Crystal record: Al8In (I4/mmm)

This crystal was built from Mg8In (I4/mmm) by replacing Mg by Al.

Method
r2SCAN: meta-GGA DFT (VASP), gave the structure
PBEsol: plane-wave DFT (VASP), relaxed for itself
PET-OMat-S: machine-learned potential, relaxed for itself

Computing times, on virtual CPUs of a shared Intel Xeon server
Method | k-points | One run
r2SCAN (VASP) | 7×7×7 | not given
r2SCAN (GPAW) | 7×7×7 | 3.7 min on 2 CPUs
PBEsol (VASP) | 7×7×7 | not given
LAK (VASP) | 7×7×7 | not given
mBEEF (VASP) | 7×7×7 | not given
PET-OMat-S | n/a | under 1 s on 1 CPU
One run is the wall time to compute the 9-atom cell from scratch, at fixed geometry with those k-points, plus any analysis of its bands, orbitals and charges, which differs between methods.

The density of states is a broadened average over interpolated bands, and can be 20% or more from the value at the Fermi level itself.

Structure
The crystal is tetragonal (I4/mmm). Its primitive cell in extended XYZ format, in Å:
9
Lattice="-4.3517 4.3517 2.0166 4.3517 -4.3517 2.0166 4.3517 4.3517 -2.0166" pbc="T T T"
Al 2.839 2.839 0
Al 1.512 1.512 2.017
Al 1.512 -1.512 2.017
Al -1.512 1.512 2.017
Al 2.955 0 0
Al 5.748 0 0
Al 0 2.955 0
Al 0 5.748 0
In 0 0 0

Properties
Property | Method and value
Formation energy (eV/atom) | r2SCAN gives 0.078, PBEsol gives 0.055, PET-OMat-S gives 0.071
Volume per atom (Å³) | r2SCAN gives 16.97, PBEsol gives 17.26, PET-OMat-S gives 17.74
Bulk modulus (GPa) | PBEsol gives 75, PET-OMat-S gives 64
Density of states at E_F (states/eV per atom) | r2SCAN gives 0.36, PBEsol gives 0.39
Highest phonon at Γ (cm⁻¹) | PBEsol gives 285, PET-OMat-S gives 267

It has no band gap in r2SCAN, and the states at the Fermi level are mainly Al p and Al s. With 10×10×10 k-points in place of 7×7×7, r2SCAN gives a density of states at E_F of 0.39 states/eV per atom.

Stability
At 0 K, PBEsol finds no imaginary vibration at the zone centre. In r2SCAN it is unstable against its elements.